Relaxed structures: Sc2InN3

The amount of C in Sc2InN3 was varied, by putting it in place of one N atom (site 4 of 4) in cells of 24 and 12 atoms. In each cell the atoms and the lattice relaxed.

Sc2InN3 (C2/m), relaxed in r2SCAN (VASP):
{"group": "C2/m", "cell": {"a": 16.717, "b": 3.231, "c": 5.594, "beta": 109.2}, "sites": [["In", "4i", 0.0856, 0, 0.9183], ["N", "2b", 0, 0.5, 0], ["N", "2c", 0, 0, 0.5], ["N", "4i", 0.1675, 0, 0.3449], ["N", "4i", 0.1711, 0.5, 0.83], ["Sc", "4i", 0.083, 0.5, 0.4156], ["Sc", "4i", 0.2495, 0, 0.7482]]}

C substituting for N (site 4 of 4) in Sc2InN3 (C2/m), 8.33% C, spin-polarized, relaxed in r2SCAN (VASP):
24
Lattice="1.91 -3.2264 -5.2825 1.9098 3.2265 -5.2826 6.5575 -1.6135 5.2381" pbc="T T T"
N 2.865 0 -7.924
Sc 3.828 -1.614 -6.627
Sc 6.613 0.004 -6.619
N 4.788 0.008 -5.357
C 1.91 -1.613 -5.283
N 7.499 -1.622 -5.252
N 1.91 1.613 -5.283
In 2.889 -3.22 -3.959
Sc 5.674 -1.618 -3.991
In 2.89 -0.008 -3.959
Sc 8.459 0.001 -3.983
N 6.534 -3.226 -2.751
N 6.547 0 -2.712
N 3.843 -1.613 -2.575
N 0.955 0 -2.641
N 3.83 1.613 -2.615
In 7.489 -1.62 -1.368
In 7.487 1.621 -1.368
Sc 1.895 -1.613 -1.331
Sc 4.707 -0.005 -1.329
N 2.873 -0.008 -0.074
N 5.595 -1.605 0.03
Sc 3.76 -1.609 1.284
Sc 6.572 -0.001 1.286

C substituting for N (site 4 of 4) in Sc2InN3 (C2/m), 8.33% C, spin-polarized, relaxed in PBE (VASP):
24
Lattice="1.9269 -3.2384 -5.3078 1.9266 3.2383 -5.3078 6.5867 -1.6195 5.2526" pbc="T T T"
N 2.89 0 -7.962
Sc 3.86 -1.621 -6.664
Sc 6.655 0.004 -6.654
N 4.826 0.008 -5.396
C 1.927 -1.619 -5.308
N 7.541 -1.628 -5.275
N 1.927 1.619 -5.308
In 2.912 -3.229 -3.982
Sc 5.712 -1.624 -4.017
In 2.913 -0.01 -3.981
Sc 8.507 0.001 -4.007
N 6.565 -3.239 -2.782
N 0.963 0 -2.654
N 6.579 0 -2.742
N 3.876 -1.619 -2.581
N 3.861 1.618 -2.621
In 7.529 -1.628 -1.381
In 7.527 1.629 -1.382
Sc 1.911 -1.619 -1.341
Sc 4.733 -0.005 -1.338
N 2.894 -0.009 -0.088
N 5.619 -1.611 0.033
Sc 3.78 -1.615 1.283
Sc 6.603 0 1.286

C substituting for N (site 4 of 4) in Sc2InN3 (C2/m), 16.7% C, relaxed in r2SCAN (VASP):
12
Lattice="0 3.2144 0 -1.9387 0 5.304 6.6077 1.6072 5.242" pbc="T T T"
C 0 1.607 0
In 1.001 3.214 1.331
N -0.969 0 2.652
N 1.949 1.607 2.692
Sc 0.01 1.607 3.948
Sc 2.817 3.214 3.964
N 0.981 3.214 5.217
N 3.688 1.607 5.329
Sc 1.852 1.607 6.582
Sc 4.659 3.214 6.598
N 2.72 3.214 7.854
In 3.668 1.607 9.215

C substituting for N (site 4 of 4) in Sc2InN3 (C2/m), 16.7% C, relaxed in PBE (VASP):
12
Lattice="0 3.2285 0 -1.9535 0 5.3251 6.6363 1.6143 5.2549" pbc="T T T"
C 0 1.614 0
In 1.007 3.229 1.33
N -0.977 0 2.663
N 1.965 1.614 2.711
Sc 0.012 1.614 3.958
Sc 2.826 3.229 3.978
N 0.987 3.229 5.224
N 3.696 1.614 5.356
Sc 1.857 1.614 6.602
Sc 4.671 3.229 6.622
N 2.718 3.229 7.869
In 3.675 1.614 9.25
